Triclinic Sn3STe4Se from first principles

This crystal was modelled from Sn3SSe5 (R3; itself made from SnSe2 by substitution) by replacing 80% of the Se by Te in an ordered pattern.

Method
Structure relaxed by rVV10 in our DFT code.

Computing times, on virtual CPUs of a shared AMD EPYC server
Method | k-points | One run
rVV10 (our DFT code) | 6×6×6 | 1.9 min on 2 CPUs
HSE06+D3(BJ) (VASP) | 4×4×4 | not given
One run is the wall time to compute the 9-atom cell from scratch, at fixed geometry with those k-points, plus any analysis of its bands, orbitals and charges, which differs between methods.

The formation energy's elemental references include the S8 molecule. The density of states is a broadened average over interpolated bands, and can be 20% or more from the value at the Fermi level itself. The geometry comes from the rVV10 functional, which tends to make lattice constants too large, by up to about 3%.

Properties
Formation energy (eV/atom): rVV10 gives −0.193
Volume per atom (Å³): rVV10 gives 30.22
Density of states within 0.4 eV of E_F (states/eV per atom): rVV10 gives 0.56

It has no band gap in rVV10. r2SCAN+D3(BJ) in our DFT code has no result, as it relaxes the crystal to another structure. The hybrid HSE06+D3(BJ) in our DFT code has no result, as it relaxes the crystal to another structure.

Stability
At 0 K, rVV10 finds no imaginary vibration at the zone centre. Its rVV10 energy of mixing from Sn3SSe5 and Sn3STe5 in the R3 structure is +4 meV/atom.

Structure
The crystal is triclinic (P1). Its primitive cell in fractional coordinates:
a, b, c = 7.156, 7.16, 7.184 Å; α, β, γ = 63.04°, 61.31°, 61.74°
S 0.08 0.0849 0.0808
Te 0.905 0.2324 0.5487
Te 0.4374 0.435 0.4482
Te 0.5511 0.9046 0.2248
Te 0.7781 0.7681 0.7781
Se 0.2462 0.5702 0.9139
Sn 0.3218 0.9837 0.7045
Sn 0.0042 0.6929 0.3024
Sn 0.6762 0.3282 0.9987